Crystal record: RbCd4P2Bi (R-3m)

RbCd4P2Bi was modelled from RbCd4P2As (R-3m) by replacing As by Bi.

How was it computed?
The geometry is from r2SCAN (VASP, 450 eV cutoff) under symmetry constraints. Values from PBEsol (Quantum ESPRESSO) and the machine-learned potential PET-OMat-S follow a separate relaxation.

Computing times, on virtual CPUs of a shared Intel Xeon server
Method | k-points | One run
r2SCAN (VASP) | 10×10×10 | not given
PBEsol (Quantum ESPRESSO) | 10×10×10 | 8 min on 16 CPUs
r2SCAN+rVV10 (VASP) | 10×10×10 | not given
mBEEF (VASP) | 10×10×10 | not given
HSE06 (VASP) | 6×6×6 | not given
PET-OMat-S | n/a | under 1 s on 1 CPU
One run is the wall time to compute the 8-atom cell from scratch, at fixed geometry with those k-points, plus any analysis of its bands, orbitals and charges, which differs between methods.

The formation energy's elemental references include orthorhombic P. The density of states is a broadened average over interpolated bands, and can be 20% or more from the value at the Fermi level itself.

Where are the atoms?
The crystal is trigonal (R-3m). Its primitive cell in JSON:
{"lattice_angstrom": [[-2.2499, 3.8969, 0.0], [2.2499, 3.8969, 0.0], [-2.2499, -1.299, -12.8839]], "species": ["P", "P", "Bi", "Rb", "Cd", "Cd", "Cd", "Cd"], "fractional": [[0.2711, 0.4577, 0.1866], [0.7289, 0.5423, 0.8134], [0.5, 0.0, 0.5], [0.0, 0.0, 0.0], [0.2043, 0.5914, 0.3872], [0.7957, 0.4086, 0.6128], [0.406, 0.188, 0.782], [0.594, 0.812, 0.218]]}

What does the calculation predict?
Property | Method and value
Formation energy (eV/atom) | r2SCAN gives −0.229, PBEsol gives −0.138, PET-OMat-S gives −0.141
Volume per atom (Å³) | r2SCAN gives 28.24, PBEsol gives 27.33, PET-OMat-S gives 29.48
Bulk modulus (GPa) | PET-OMat-S gives 30
Density of states at E_F (states/eV per atom) | r2SCAN gives 0.09, PBEsol gives 0.15

It has no band gap in r2SCAN.

What is known of its stability?
At 0 K, PET-OMat-S finds no imaginary vibration in a supercell of 32 atoms.